Relaxed structures: ScTaO4

Biaxial strain was applied to ScTaO4 in the (100) plane. Positive strain is tensile. Indices refer to the conventional cell of the ordered crystal (P2/c). The atoms and the rest of the lattice relaxed, so that the only stress is the imposed one.

ScTaO4 (P2/c), -0.8% biaxial strain in the (100) plane, relaxed in PBEsol (Quantum ESPRESSO):
{"group": "P2/c", "cell": {"a": 4.839, "b": 5.626, "c": 5.056, "beta": 91.42}, "sites": [["O", "4g", 0.2179, 0.395, 0.4351], ["O", "4g", 0.2652, 0.1121, 0.9074], ["Sc", "2f", 0.5, 0.1798, 0.25], ["Ta", "2e", 0, 0.3196, 0.75]]}

ScTaO4 (P2/c), +0.8% biaxial strain in the (100) plane, relaxed in PBEsol (Quantum ESPRESSO):
{"group": "P2/c", "cell": {"a": 4.754, "b": 5.716, "c": 5.138, "beta": 91.42}, "sites": [["O", "4g", 0.2186, 0.3919, 0.4338], ["O", "4g", 0.2655, 0.1171, 0.9055], ["Sc", "2f", 0.5, 0.1729, 0.25], ["Ta", "2e", 0, 0.326, 0.75]]}

ScTaO4 (P2/c), +1.6% biaxial strain in the (100) plane, relaxed in PBEsol (Quantum ESPRESSO):
{"group": "P2/c", "cell": {"a": 4.711, "b": 5.762, "c": 5.179, "beta": 91.42}, "sites": [["O", "4g", 0.2189, 0.3905, 0.4333], ["O", "4g", 0.2656, 0.1194, 0.9047], ["Sc", "2f", 0.5, 0.1698, 0.25], ["Ta", "2e", 0, 0.3289, 0.75]]}

ScTaO4 (P2/c), +1.6% biaxial strain in the (100) plane, other dimensions held, relaxed in PBEsol (Quantum ESPRESSO):
{"group": "P2/c", "cell": {"a": 4.797, "b": 5.762, "c": 5.179, "beta": 91.44}, "sites": [["O", "4g", 0.2158, 0.3897, 0.4329], ["O", "4g", 0.2663, 0.1206, 0.9039], ["Sc", "2f", 0.5, 0.1713, 0.25], ["Ta", "2e", 0, 0.3277, 0.75]]}
